Relaxed structures from a DFT study of Li on Zr's site in ZrO2 (Pca21)

They can include metastable forms and reference structures, such as a clean host or a free molecule. Learned potentials proposed many of the starting structures, and made any amorphous part.

A periodic cell (LiO64Zr31, charge -3), relaxed in HSE06:
96
Lattice="10.5722 0 0 5.2861 -10.1442 0 5.2861 0 -10.1948" pbc="T T T"
Zr 10.72 -3.861 -10.193
Zr 16.033 -3.904 -10.177
Zr 13.4 -1.16 -10.192
Li 10.679 -8.738 -9.952
O 14.625 -9.973 -8.94
O 19.849 -9.988 -8.907
O 17.289 -5.262 -8.903
O 12.009 -5.247 -8.915
O 9.366 -4.89 -8.917
O 14.658 -4.899 -8.902
O 6.741 -0.241 -8.854
O 11.96 -0.2 -8.945
O 16.574 -7.963 -8.379
O 13.941 -7.29 -8.404
O 5.997 -2.878 -8.374
O 11.294 -2.877 -8.372
O 8.656 -2.227 -8.371
O 13.942 -2.232 -8.379
O 8.635 -7.252 -8.344
O 11.316 -7.917 -8.166
Zr 12.992 -8.966 -7.665
Zr 18.362 -8.991 -7.7
Zr 15.697 -6.27 -7.655
Zr 10.383 -1.187 -7.676
Zr 5.122 -1.123 -7.708
Zr 10.409 -6.267 -7.625
Zr 7.754 -3.89 -7.647
Zr 13.058 -3.893 -7.643
O 9.152 -9.953 -6.367
O 14.43 -9.982 -6.394
O 6.473 -5.249 -6.359
O 14.418 -4.903 -6.361
O 11.8 -0.192 -6.414
O 11.78 -5.246 -6.35
O 9.119 -4.892 -6.349
O 6.485 -0.18 -6.343
O 7.234 -7.948 -5.856
O 15.151 -7.278 -5.852
O 9.878 -7.251 -5.776
O 7.221 -2.872 -5.829
O 12.511 -2.876 -5.819
O 4.576 -2.203 -5.833
O 9.874 -2.203 -5.844
O 12.543 -7.977 -5.735
Zr 10.748 -8.951 -5.083
Zr 16.045 -8.973 -5.139
Zr 8.09 -6.275 -5.075
Zr 13.402 -6.268 -5.071
Zr 5.45 -3.883 -5.08
Zr 10.74 -3.876 -5.075
Zr 8.107 -1.186 -5.1
Zr 13.402 -1.182 -5.104
O 14.672 -9.962 -3.858
O 12.004 -0.156 -3.879
O 9.379 -9.99 -3.826
O 6.773 -5.209 -3.82
O 12.026 -5.247 -3.811
O 9.396 -4.905 -3.809
O 14.677 -4.92 -3.805
O 6.738 -0.186 -3.81
O 6.002 -7.923 -3.355
O 11.274 -7.958 -3.255
O 8.655 -7.283 -3.291
O 13.92 -7.28 -3.271
O 5.995 -2.855 -3.282
O 11.287 -2.871 -3.27
O 3.354 -2.21 -3.29
O 8.655 -2.231 -3.334
Zr 7.7 -8.957 -2.496
Zr 13.064 -8.98 -2.535
Zr 10.402 -6.272 -2.541
Zr 7.772 -3.87 -2.539
Zr 13.047 -3.883 -2.528
Zr 5.116 -1.174 -2.538
Zr 10.426 -1.143 -2.503
Zr 5.113 -6.328 -2.45
O 14.308 -10.123 -1.389
O 1.338 -0.321 -1.362
O 9.153 -9.925 -1.272
O 11.78 -5.265 -1.273
O 6.471 -5.199 -1.267
O 9.119 -4.908 -1.272
O 3.842 -4.842 -1.261
O 6.449 -0.164 -1.276
O 7.237 -7.855 -0.839
O 4.517 -7.21 -0.752
O 12.499 -7.973 -0.716
O 9.885 -7.25 -0.72
O 1.94 -2.917 -0.694
O 7.2 -2.851 -0.742
O 4.555 -2.178 -0.735
O 9.864 -2.243 -0.732
Zr 10.717 -8.961 -0.01
Zr 8.065 -6.287 -0.011
Zr 13.434 -6.293 -0.004
Zr 2.742 -1.138 -0.015

A periodic cell (LiO64Zr31, charge +3), relaxed in HSE06:
96
Lattice="10.5722 0 0 5.2861 -10.1442 0 5.2861 0 -10.1948" pbc="T T T"
Zr 10.745 -3.904 -10.191
Zr 16.054 -3.798 -10.188
Zr 13.348 -1.189 -10.173
O 11.352 -7.536 -10.068
Zr 18.527 -6.206 -10.073
Zr 13.517 -6.032 -10.1
O 11.197 -8.179 -8.984
O 19.827 -10.048 -8.888
O 14.691 -9.945 -8.935
O 17.276 -5.186 -8.86
O 14.66 -4.882 -8.886
O 9.298 -4.795 -8.877
O 11.966 -0.153 -8.941
O 6.738 -0.061 -8.874
O 11.961 -5.288 -8.821
O 16.671 -7.832 -8.485
O 8.84 -7.286 -8.466
O 13.884 -7.312 -8.471
O 11.27 -2.874 -8.423
O 6.02 -2.792 -8.394
O 13.913 -2.256 -8.368
O 8.612 -2.098 -8.361
Zr 18.376 -8.991 -7.702
Zr 10.439 -1.195 -7.663
Zr 5.079 -1.138 -7.659
Zr 13.203 -9.023 -7.581
Zr 15.698 -6.266 -7.573
Zr 13.017 -3.852 -7.564
Zr 7.733 -3.775 -7.617
Zr 10.296 -6.025 -7.487
O 14.477 -9.979 -6.361
O 9.167 -9.93 -6.362
O 11.819 -0.154 -6.418
O 6.529 -0.142 -6.375
O 6.433 -5.214 -6.344
O 11.708 -5.167 -6.253
O 9.072 -4.882 -6.335
O 14.358 -4.939 -6.341
O 12.413 -7.84 -6.033
O 7.194 -7.907 -5.906
O 9.822 -7.275 -5.887
O 15.092 -7.329 -5.875
O 4.562 -2.205 -5.874
O 9.862 -2.208 -5.861
O 7.202 -2.851 -5.807
O 12.474 -2.835 -5.822
Zr 16.065 -8.966 -5.115
Zr 10.766 -8.944 -5.118
Zr 8.078 -6.31 -5.054
Zr 13.341 -6.263 -5.05
Zr 5.437 -3.85 -5.09
Zr 8.121 -1.2 -5.074
Zr 13.418 -1.202 -5.135
Zr 10.729 -3.797 -4.957
O 12.03 -0.201 -3.893
O 9.391 -9.991 -3.837
O 14.694 -9.969 -3.841
O 6.73 -5.243 -3.807
O 9.387 -4.946 -3.791
O 14.681 -4.888 -3.808
O 6.746 -0.171 -3.826
O 12.062 -5.223 -3.743
O 11.357 -7.883 -3.379
O 6.121 -7.934 -3.301
O 8.684 -7.328 -3.303
O 14.041 -7.308 -3.282
O 6.045 -2.877 -3.276
O 8.726 -2.254 -3.331
O 3.392 -2.22 -3.311
O 11.34 -2.859 -3.199
Zr 7.846 -9.109 -2.694
Zr 5.207 -6.227 -2.665
Zr 13.081 -8.987 -2.555
Zr 7.804 -3.869 -2.553
Zr 10.428 -6.265 -2.538
Zr 13.1 -3.883 -2.49
Zr 5.15 -1.213 -2.543
Zr 10.443 -1.12 -2.501
O 14.316 -10.092 -1.353
O 9.159 -9.947 -1.282
O 6.454 -0.153 -1.27
O 1.339 -0.103 -1.325
O 6.575 -5.385 -1.234
O 3.91 -5.15 -1.223
O 11.769 -5.243 -1.209
O 9.215 -4.795 -1.245
O 12.539 -7.887 -0.78
O 9.663 -7.306 -0.786
O 4.542 -2.265 -0.773
O 5.049 -7.659 -0.686
O 1.976 -2.879 -0.702
O 7.214 -2.929 -0.742
O 9.916 -2.116 -0.682
Li 5.177 -9.761 -0.098
Zr 10.747 -8.94 -0.015
Zr 2.797 -1.127 -0.022

A periodic cell (LiO64Zr31, charge +3), relaxed in DD-RSH-CAM:
96
Lattice="10.5722 0 0 5.2861 -10.1442 0 5.2861 0 -10.1948" pbc="T T T"
Zr 16.041 -8.935 -10.184
Zr 10.738 -3.919 -10.18
Zr 16.033 -3.806 -10.175
Zr 13.476 -6.06 -10.103
Zr 13.351 -1.209 -10.138
Zr 18.507 -6.207 -10.036
O 11.483 -8.434 -9.216
O 12.221 -9.564 -8.986
O 14.769 -9.965 -8.888
O 14.645 -4.874 -8.88
O 9.288 -4.779 -8.856
O 12.029 -0.111 -8.928
O 19.895 -10.074 -8.839
O 11.933 -5.304 -8.82
O 17.27 -5.131 -8.828
O 16.705 -7.777 -8.533
O 8.832 -7.301 -8.482
O 13.938 -7.26 -8.479
O 11.279 -2.868 -8.454
O 6.042 -2.683 -8.452
O 13.892 -2.285 -8.353
O 8.591 -2.076 -8.396
Zr 18.397 -8.958 -7.675
Zr 15.698 -6.245 -7.596
Zr 7.733 -3.731 -7.605
Zr 5.006 -1.192 -7.567
Zr 10.453 -1.211 -7.647
Zr 10.235 -6.047 -7.487
Zr 12.982 -3.885 -7.541
Zr 13.403 -8.817 -7.337
O 6.518 -0.077 -6.47
O 11.799 -0.161 -6.395
O 14.507 -10.078 -6.281
O 9.114 -9.973 -6.307
O 6.359 -5.221 -6.296
O 8.98 -4.95 -6.337
O 14.315 -4.989 -6.308
O 11.637 -5.15 -6.247
O 14.958 -7.521 -6.07
O 12.357 -7.784 -5.951
O 17.711 -7.89 -5.942
O 9.767 -7.326 -5.906
O 9.797 -2.316 -5.934
O 4.509 -2.245 -5.856
O 7.14 -2.825 -5.837
O 12.435 -2.831 -5.833
Zr 10.734 -8.957 -5.119
Zr 16.07 -8.997 -5.087
Zr 13.374 -1.232 -5.084
Zr 8.041 -6.34 -5.019
Zr 13.321 -6.24 -4.975
Zr 5.418 -3.87 -5.044
Zr 8.122 -1.251 -5.04
Zr 10.698 -3.805 -4.927
O 6.746 -0.172 -3.857
O 12.039 -0.181 -3.872
O 9.388 -10.006 -3.801
O 14.708 -9.999 -3.792
O 6.738 -5.231 -3.772
O 9.395 -4.987 -3.782
O 14.689 -4.918 -3.774
O 12.064 -5.216 -3.718
O 6.161 -7.9 -3.389
O 11.357 -7.889 -3.381
O 8.748 -2.308 -3.383
O 8.687 -7.36 -3.286
O 14.074 -7.342 -3.329
O 6.057 -2.853 -3.294
O 3.399 -2.243 -3.302
O 11.354 -2.842 -3.218
Zr 7.836 -9.121 -2.646
Zr 13.073 -8.991 -2.562
Zr 5.234 -6.26 -2.605
Zr 10.419 -6.296 -2.509
Zr 7.797 -3.872 -2.517
Zr 13.092 -3.884 -2.453
Zr 5.163 -1.21 -2.539
Zr 10.44 -1.141 -2.439
O 14.272 -10.117 -1.331
O 9.159 -9.949 -1.257
O 1.354 -0.227 -1.32
O 6.433 -0.134 -1.274
O 6.567 -5.296 -1.233
O 3.877 -5.159 -1.196
O 11.74 -5.239 -1.186
O 9.177 -4.831 -1.237
O 12.576 -7.871 -0.812
O 5.287 -7.561 -0.8
O 9.678 -7.312 -0.779
O 7.168 -2.877 -0.763
O 4.502 -2.271 -0.791
O 1.958 -2.887 -0.703
O 9.841 -2.199 -0.729
O 6.546 -7.798 -0.26
Li 15.42 -9.309 -0.149
Zr 2.858 -1.162 -0.05

A periodic cell (LiO64Zr31, charge +2, net moment 1 μB), relaxed in DD-RSH-CAM:
96
Lattice="10.5722 0 0 5.2861 -10.1442 0 5.2861 0 -10.1948" pbc="T T T"
Zr 10.757 -3.893 -10.188
Zr 16.052 -3.808 -10.189
Zr 13.364 -1.173 -10.177
Zr 18.517 -6.215 -10.053
Zr 13.516 -6.044 -10.087
O 11.433 -7.626 -9.938
O 11.981 -0.139 -8.954
O 14.68 -9.977 -8.94
O 19.853 -10.03 -8.892
O 12.009 -5.215 -8.852
O 17.274 -5.179 -8.872
O 14.681 -4.909 -8.894
O 9.338 -4.842 -8.903
O 6.772 -0.167 -8.885
O 11.238 -7.835 -8.643
O 16.599 -7.864 -8.474
O 13.901 -7.325 -8.475
O 11.299 -2.841 -8.453
O 8.642 -7.224 -8.372
O 6.016 -2.819 -8.407
O 13.939 -2.264 -8.422
O 8.66 -2.179 -8.395
Zr 18.372 -8.972 -7.691
Zr 10.426 -1.199 -7.666
Zr 5.118 -1.126 -7.691
Zr 13.129 -9.044 -7.637
Zr 15.693 -6.288 -7.566
Zr 7.736 -3.787 -7.619
Zr 13.028 -3.837 -7.576
Zr 10.3 -6.078 -7.529
O 9.138 -9.959 -6.363
O 14.425 -9.991 -6.38
O 14.329 -4.963 -6.354
O 6.487 -0.128 -6.377
O 11.778 -0.142 -6.424
O 6.416 -5.21 -6.347
O 11.679 -5.168 -6.285
O 9.05 -4.906 -6.346
O 12.434 -7.868 -5.997
O 7.181 -7.918 -5.873
O 9.823 -7.29 -5.898
O 15.104 -7.322 -5.852
O 12.457 -2.825 -5.856
O 4.545 -2.232 -5.917
O 9.852 -2.221 -5.879
O 7.194 -2.833 -5.841
Zr 16.049 -8.974 -5.111
Zr 10.757 -8.941 -5.114
Zr 8.08 -6.316 -5.069
Zr 13.338 -6.287 -5.058
Zr 5.436 -3.844 -5.107
Zr 8.121 -1.203 -5.074
Zr 13.423 -1.217 -5.143
Zr 10.723 -3.81 -4.981
O 12.051 -0.191 -3.918
O 9.407 -10.021 -3.834
O 14.71 -9.993 -3.846
O 6.743 -5.243 -3.811
O 12.071 -5.22 -3.763
O 9.399 -4.959 -3.797
O 14.699 -4.905 -3.829
O 6.764 -0.159 -3.834
O 11.356 -7.883 -3.375
O 8.726 -2.273 -3.356
O 8.686 -7.348 -3.328
O 14.046 -7.319 -3.278
O 6.053 -2.869 -3.317
O 3.401 -2.251 -3.344
O 6.107 -7.945 -3.248
O 11.346 -2.854 -3.237
Zr 7.848 -9.125 -2.702
Zr 5.214 -6.216 -2.67
Zr 7.802 -3.865 -2.552
Zr 13.079 -8.983 -2.548
Zr 10.421 -6.278 -2.537
Zr 13.097 -3.895 -2.497
Zr 5.151 -1.236 -2.531
Zr 10.447 -1.131 -2.498
O 14.326 -10.078 -1.35
O 1.329 -0.131 -1.359
O 9.137 -9.97 -1.283
O 6.44 -0.138 -1.284
O 6.564 -5.369 -1.235
O 3.893 -5.177 -1.243
O 11.75 -5.245 -1.222
O 9.194 -4.816 -1.249
O 12.538 -7.891 -0.774
O 9.657 -7.319 -0.804
O 7.206 -2.892 -0.784
O 4.539 -2.294 -0.814
O 1.963 -2.891 -0.727
O 9.902 -2.149 -0.724
O 5.078 -7.527 -0.438
Li 5.267 -9.686 -0.045
Zr 10.726 -8.949 -0.009
Zr 2.771 -1.141 -0.001

A periodic cell (LiO64Zr31, charge +1), relaxed in DD-RSH-CAM:
96
Lattice="10.5722 0 0 5.2861 -10.1442 0 5.2861 0 -10.1948" pbc="T T T"
Zr 10.759 -3.87 -10.186
Zr 16.052 -3.837 -10.185
Zr 13.374 -1.171 -10.17
Zr 18.602 -6.237 -10.067
Zr 13.462 -6.077 -10.076
O 11.555 -7.578 -9.984
O 11.977 -0.144 -8.955
O 14.662 -9.966 -8.945
O 19.852 -10.02 -8.901
O 12.034 -5.162 -8.851
O 17.318 -5.204 -8.888
O 9.376 -4.854 -8.893
O 14.686 -4.927 -8.898
O 6.758 -0.187 -8.875
O 11.307 -7.774 -8.612
O 16.598 -7.887 -8.454
O 13.927 -7.317 -8.45
O 6.017 -2.837 -8.406
O 11.305 -2.818 -8.445
O 13.95 -2.261 -8.423
O 8.659 -2.196 -8.406
O 8.646 -7.233 -8.348
Zr 13.087 -9.022 -7.658
Zr 18.374 -8.981 -7.691
Zr 10.409 -1.188 -7.67
Zr 5.121 -1.125 -7.709
Zr 15.697 -6.294 -7.582
Zr 10.346 -6.119 -7.561
Zr 7.748 -3.808 -7.616
Zr 13.044 -3.829 -7.573
O 9.14 -9.966 -6.366
O 14.409 -9.983 -6.391
O 6.47 -0.123 -6.377
O 11.772 -0.146 -6.427
O 6.426 -5.22 -6.347
O 11.698 -5.179 -6.297
O 14.345 -4.953 -6.346
O 9.066 -4.907 -6.34
O 12.45 -7.878 -5.959
O 7.192 -7.927 -5.866
O 9.84 -7.295 -5.889
O 4.551 -2.244 -5.91
O 9.848 -2.223 -5.884
O 15.117 -7.317 -5.844
O 7.19 -2.837 -5.843
O 12.46 -2.831 -5.849
Zr 16.042 -8.978 -5.117
Zr 10.759 -8.939 -5.103
Zr 8.088 -6.307 -5.074
Zr 5.436 -3.865 -5.091
Zr 8.117 -1.198 -5.082
Zr 13.427 -1.224 -5.145
Zr 13.361 -6.281 -5.048
Zr 10.72 -3.826 -5
O 12.051 -0.195 -3.921
O 9.401 -10.017 -3.834
O 14.711 -9.997 -3.848
O 6.751 -5.257 -3.796
O 12.071 -5.225 -3.773
O 9.404 -4.96 -3.793
O 14.709 -4.928 -3.809
O 6.763 -0.162 -3.832
O 8.71 -2.272 -3.367
O 6.108 -7.954 -3.269
O 11.342 -7.893 -3.348
O 8.681 -7.35 -3.321
O 14.033 -7.32 -3.251
O 6.043 -2.866 -3.313
O 11.331 -2.859 -3.25
O 3.397 -2.252 -3.34
Zr 7.829 -9.125 -2.695
Zr 5.221 -6.256 -2.593
Zr 13.074 -8.986 -2.542
Zr 10.41 -6.28 -2.524
Zr 7.8 -3.868 -2.546
Zr 13.089 -3.9 -2.501
Zr 5.145 -1.229 -2.527
Zr 10.439 -1.147 -2.487
O 14.304 -10.109 -1.363
O 1.31 -0.138 -1.363
O 9.12 -9.965 -1.281
O 6.425 -0.123 -1.283
O 6.559 -5.301 -1.24
O 11.752 -5.254 -1.229
O 3.873 -5.088 -1.246
O 9.169 -4.843 -1.242
O 12.549 -7.897 -0.756
O 9.665 -7.33 -0.792
O 7.197 -2.858 -0.794
O 4.539 -2.262 -0.799
O 1.95 -2.88 -0.738
O 9.886 -2.187 -0.736
O 5.057 -7.425 -0.508
Li 5.227 -9.409 -0.083
Zr 10.723 -8.947 -0.001
Zr 2.748 -1.134 -0.002

A periodic cell (LiO64Zr31, net moment 1 μB), relaxed in DD-RSH-CAM:
96
Lattice="10.5722 0 0 5.2861 -10.1442 0 5.2861 0 -10.1948" pbc="T T T"
Zr 15.995 -8.953 -10.191
Zr 10.72 -3.875 -10.159
Zr 16.008 -3.816 -10.156
Zr 13.373 -1.15 -10.18
Zr 18.491 -6.204 -10.063
Zr 13.451 -6.11 -10.103
Li 10.716 -9.135 -9.659
O 14.649 -9.972 -8.951
O 19.843 -10.03 -8.876
O 12.016 -5.214 -8.883
O 9.347 -4.888 -8.911
O 14.662 -4.914 -8.899
O 6.736 -0.205 -8.863
O 11.968 -0.149 -8.946
O 17.268 -5.19 -8.849
O 16.618 -7.866 -8.467
O 8.688 -7.291 -8.465
O 13.954 -7.288 -8.422
O 6 -2.841 -8.38
O 11.286 -2.843 -8.424
O 13.938 -2.269 -8.416
O 8.654 -2.209 -8.402
O 11.323 -7.897 -8.134
Zr 18.363 -8.986 -7.694
Zr 10.377 -1.178 -7.664
Zr 5.11 -1.14 -7.675
Zr 12.989 -8.942 -7.639
Zr 10.389 -6.263 -7.587
Zr 15.683 -6.278 -7.586
Zr 13.026 -3.851 -7.59
Zr 7.769 -3.823 -7.594
O 14.412 -9.979 -6.391
O 14.362 -4.923 -6.354
O 11.767 -0.158 -6.426
O 9.121 -9.963 -6.348
O 6.436 -5.21 -6.338
O 11.722 -5.225 -6.303
O 9.071 -4.916 -6.333
O 6.466 -0.155 -6.341
O 7.191 -7.909 -5.917
O 4.535 -2.217 -5.881
O 9.834 -2.231 -5.878
O 9.826 -7.275 -5.801
O 15.128 -7.279 -5.838
O 7.187 -2.829 -5.839
O 12.457 -2.847 -5.845
O 12.532 -7.958 -5.725
Zr 16.023 -8.971 -5.138
Zr 10.747 -8.943 -5.087
Zr 8.08 -6.297 -5.074
Zr 5.436 -3.839 -5.11
Zr 8.104 -1.165 -5.091
Zr 13.387 -1.208 -5.126
Zr 13.36 -6.262 -5.039
Zr 10.706 -3.859 -5.03
O 14.686 -9.978 -3.857
O 12.022 -0.157 -3.92
O 9.364 -9.996 -3.814
O 6.735 -5.219 -3.807
O 12.044 -5.233 -3.757
O 9.381 -4.937 -3.789
O 14.683 -4.88 -3.818
O 6.733 -0.173 -3.811
O 6.072 -7.92 -3.368
O 8.679 -2.248 -3.354
O 11.287 -7.92 -3.278
O 8.643 -7.319 -3.287
O 11.31 -2.862 -3.251
O 6.009 -2.849 -3.311
O 3.356 -2.234 -3.321
O 14.027 -7.293 -3.24
Zr 5.213 -6.203 -2.67
Zr 7.778 -9.084 -2.65
Zr 13.053 -8.966 -2.554
Zr 10.381 -6.277 -2.526
Zr 13.043 -3.878 -2.492
Zr 7.768 -3.829 -2.531
Zr 5.119 -1.205 -2.528
Zr 10.408 -1.131 -2.482
O 14.276 -10.101 -1.382
O 1.345 -0.278 -1.392
O 9.114 -9.938 -1.268
O 6.474 -5.234 -1.253
O 6.408 -0.129 -1.27
O 3.843 -5.213 -1.25
O 11.698 -5.239 -1.209
O 9.115 -4.85 -1.24
O 12.567 -7.902 -0.76
O 5.659 -7.691 -0.81
O 9.733 -7.294 -0.756
O 7.178 -2.833 -0.775
O 4.506 -2.281 -0.811
O 6.953 -7.84 -0.721
O 1.948 -2.928 -0.695
O 9.856 -2.195 -0.743
Zr 2.736 -1.131 -0.003

A periodic cell (LiO64Zr31, charge -1), relaxed in DD-RSH-CAM:
96
Lattice="10.5722 0 0 5.2861 -10.1442 0 5.2861 0 -10.1948" pbc="T T T"
Zr 15.985 -8.945 -10.192
Zr 10.708 -3.863 -10.157
Zr 13.373 -1.152 -10.175
Zr 13.378 -6.164 -10.135
Zr 18.51 -6.205 -10.065
Zr 15.997 -3.832 -10.149
Li 10.723 -9.127 -9.884
O 14.656 -9.983 -8.951
O 19.863 -10.02 -8.895
O 12.008 -5.216 -8.882
O 9.344 -4.881 -8.903
O 14.654 -4.916 -8.893
O 6.747 -0.199 -8.858
O 11.974 -0.148 -8.945
O 17.27 -5.198 -8.849
O 16.611 -7.869 -8.473
O 8.686 -7.283 -8.452
O 13.941 -7.302 -8.444
O 6.003 -2.833 -8.384
O 11.293 -2.843 -8.413
O 13.943 -2.262 -8.407
O 8.657 -2.216 -8.398
O 11.337 -7.896 -8.091
Zr 18.375 -8.983 -7.705
Zr 10.381 -1.183 -7.66
Zr 5.115 -1.123 -7.682
Zr 12.989 -8.938 -7.63
Zr 10.391 -6.264 -7.589
Zr 15.672 -6.275 -7.602
Zr 13.036 -3.864 -7.594
Zr 7.764 -3.832 -7.587
O 9.125 -9.965 -6.358
O 14.413 -9.997 -6.395
O 11.775 -0.168 -6.423
O 6.417 -5.211 -6.332
O 11.721 -5.223 -6.307
O 9.06 -4.926 -6.329
O 14.362 -4.925 -6.341
O 6.466 -0.158 -6.336
O 17.777 -7.908 -5.959
O 15.118 -7.301 -5.877
O 4.54 -2.219 -5.872
O 9.838 -2.239 -5.878
O 9.834 -7.274 -5.791
O 7.19 -2.834 -5.836
O 12.469 -2.849 -5.842
O 12.543 -7.965 -5.692
Zr 16.036 -8.974 -5.155
Zr 10.747 -8.939 -5.077
Zr 8.07 -6.311 -5.063
Zr 5.425 -3.851 -5.082
Zr 8.101 -1.168 -5.086
Zr 13.394 -1.203 -5.112
Zr 13.384 -6.268 -5.019
Zr 10.716 -3.863 -5.028
O 14.697 -9.978 -3.863
O 12.023 -0.155 -3.894
O 9.375 -10 -3.814
O 6.755 -5.22 -3.785
O 12.056 -5.237 -3.753
O 9.395 -4.93 -3.788
O 14.699 -4.904 -3.794
O 6.742 -0.168 -3.805
O 6.104 -7.892 -3.488
O 8.68 -2.242 -3.358
O 11.297 -7.92 -3.265
O 8.666 -7.324 -3.305
O 11.312 -2.864 -3.258
O 6.014 -2.831 -3.313
O 3.362 -2.243 -3.32
O 14.039 -7.299 -3.235
Zr 7.723 -9.038 -2.592
Zr 5.258 -6.268 -2.594
Zr 13.069 -8.96 -2.55
Zr 10.374 -6.278 -2.526
Zr 13.059 -3.889 -2.484
Zr 7.766 -3.827 -2.52
Zr 5.112 -1.191 -2.528
Zr 10.409 -1.143 -2.492
O 14.265 -10.133 -1.392
O 1.31 -0.274 -1.36
O 9.096 -9.944 -1.262
O 6.459 -5.134 -1.259
O 6.396 -0.108 -1.272
O 3.815 -5.169 -1.239
O 11.689 -5.24 -1.207
O 9.089 -4.877 -1.235
O 6.99 -7.718 -0.934
O 5.553 -7.579 -0.876
O 12.586 -7.903 -0.752
O 9.745 -7.3 -0.763
O 7.173 -2.797 -0.773
O 4.507 -2.268 -0.804
O 1.941 -2.924 -0.697
O 9.851 -2.217 -0.748
Zr 2.729 -1.138 -0.003

A periodic cell (LiO64Zr31, charge -2, net moment 1 μB), relaxed in DD-RSH-CAM:
96
Lattice="10.5722 0 0 5.2861 -10.1442 0 5.2861 0 -10.1948" pbc="T T T"
Zr 16.004 -8.96 -10.187
Zr 13.357 -6.298 -10.173
Zr 10.718 -3.859 -10.174
Zr 13.393 -1.165 -10.179
Zr 18.628 -6.238 -10.141
Zr 16.005 -3.875 -10.15
Li 10.753 -8.899 -9.892
O 14.659 -9.991 -8.941
O 19.867 -10.014 -8.9
O 12.036 -5.227 -8.903
O 17.318 -5.232 -8.888
O 9.392 -4.917 -8.924
O 14.692 -4.928 -8.889
O 11.985 -0.175 -8.941
O 6.762 -0.226 -8.842
O 16.604 -7.921 -8.422
O 8.646 -7.258 -8.367
O 13.967 -7.317 -8.411
O 6.009 -2.855 -8.386
O 11.304 -2.855 -8.404
O 13.96 -2.267 -8.422
O 8.674 -2.241 -8.399
O 11.34 -7.892 -8.182
Zr 18.374 -8.98 -7.693
Zr 10.394 -1.19 -7.659
Zr 5.119 -1.127 -7.693
Zr 12.995 -8.956 -7.642
Zr 10.408 -6.276 -7.603
Zr 15.694 -6.281 -7.621
Zr 7.763 -3.86 -7.619
Zr 13.059 -3.885 -7.627
O 9.125 -9.966 -6.356
O 14.414 -9.995 -6.391
O 6.445 -5.215 -6.352
O 14.381 -4.923 -6.357
O 11.777 -0.166 -6.408
O 11.747 -5.228 -6.331
O 9.089 -4.906 -6.344
O 6.46 -0.155 -6.337
O 7.21 -7.918 -5.89
O 7.201 -2.841 -5.852
O 4.551 -2.214 -5.868
O 9.851 -2.224 -5.869
O 9.855 -7.271 -5.797
O 15.135 -7.286 -5.847
O 12.489 -2.847 -5.848
O 12.534 -7.957 -5.74
Zr 16.046 -8.968 -5.124
Zr 10.739 -8.95 -5.069
Zr 8.093 -6.289 -5.069
Zr 13.378 -6.265 -5.059
Zr 10.736 -3.863 -5.054
Zr 5.441 -3.849 -5.097
Zr 8.106 -1.178 -5.093
Zr 13.387 -1.18 -5.087
O 14.688 -9.975 -3.857
O 12.021 -0.124 -3.869
O 9.408 -10.016 -3.822
O 6.762 -5.219 -3.799
O 12.052 -5.225 -3.784
O 9.407 -4.92 -3.805
O 14.7 -4.914 -3.823
O 6.756 -0.173 -3.809
O 6.025 -7.889 -3.374
O 8.664 -2.252 -3.358
O 11.301 -7.931 -3.273
O 8.674 -7.308 -3.312
O 6.006 -2.845 -3.313
O 11.298 -2.846 -3.284
O 3.363 -2.23 -3.312
O 13.969 -7.278 -3.249
Zr 5.155 -6.245 -2.588
Zr 13.069 -8.978 -2.548
Zr 7.704 -8.948 -2.471
Zr 10.396 -6.273 -2.529
Zr 7.772 -3.853 -2.525
Zr 13.04 -3.861 -2.497
Zr 5.116 -1.187 -2.531
Zr 10.425 -1.141 -2.491
O 14.283 -10.14 -1.391
O 9.134 -9.95 -1.263
O 6.401 -5.218 -1.252
O 3.801 -4.953 -1.27
O 9.069 -4.934 -1.26
O 1.315 -0.306 -1.345
O 6.427 -0.125 -1.277
O 11.724 -5.234 -1.241
O 7.24 -7.842 -0.841
O 7.181 -2.837 -0.774
O 9.844 -2.255 -0.761
O 4.531 -2.226 -0.777
O 12.584 -7.93 -0.742
O 4.577 -7.353 -0.745
O 9.892 -7.277 -0.743
O 1.928 -2.908 -0.703
Zr 2.742 -1.144 -0.009
